Crystal record: AgSi2As3 (Cc)

This crystal was built from AgSn2As3 (Cc) by replacing Sn by Si.

We optimised the atoms and lattice with plane-wave PBEsol in our DFT code, keeping the symmetry. For comparison we relaxed it with the machine-learned potential PET-MAD-S 1.6, r2SCAN (our DFT code) and the hybrid B3LYP (our DFT code).

Computing times, on virtual CPUs of a shared Intel Xeon server
Method | k-points | One run
PBEsol (our DFT code) | 5×5×4 | 3.1 min on 1 CPU
r2SCAN (our DFT code) | 5×5×4 | 2.5 min on 1 CPU
HSE06 (VASP) | 3×3×2 | not given
B3LYP (our DFT code) | 3×3×3 | 3 min on 2 CPUs
PET-MAD-S 1.6 | n/a | 1.1 s on 1 CPU
One run is the wall time to compute the 12-atom cell from scratch, at fixed geometry with those k-points, plus any analysis of its bands, orbitals and charges, which differs between methods. Semilocal runs correct the energies, forces and stresses of B3LYP (our DFT code) for a coarse k-mesh, and a single run's time leaves them out.

B3LYP is a global hybrid with parameters that were fitted to molecules.

The crystal is monoclinic (Cc). Its primitive cell in fractional coordinates:
a, b, c = 6.895, 6.895, 6.782 Å; α, β, γ = 98.76°, 98.76°, 120.6°
As 0.5262 0.6802 0.8631
As 0.6802 0.5262 0.3631
As 0.3832 0.8655 0.371
As 0.8655 0.3832 0.871
As 0.2147 0.0196 0.8707
As 0.0196 0.2147 0.3707
Ag 0.9084 0.0712 0.9828
Ag 0.0712 0.9084 0.4828
Si 0.743 0.2556 0.4945
Si 0.2556 0.743 0.9945
Si 0.5565 0.3873 0.9907
Si 0.3873 0.5565 0.4907

Si has 4 As at 2.31 to 2.45 Å; Ag has 4 As at 2.51 to 2.52 Å.

At 0 K, PBEsol finds no imaginary vibration at the zone centre. In PBEsol it is unstable against its elements.

Property | PBEsol | PET-MAD-S 1.6 | r2SCAN | B3LYP
Band gap (eV) | 0.00 | n/a | 0.19 | n/a
Formation energy (eV/atom) | 0.027 | −0.016 | −0.025 | n/a
Volume per atom (Å³) | 22.01 | 22.43 | 22.24 | 23.35
Bulk modulus (GPa) | 72 | 67 | 72 | n/a
Shear modulus (GPa) | 32 | 30 | 35 | n/a
Debye temperature from elasticity (K) | 302 | 294 | 318 | n/a

It has no band gap in PBEsol.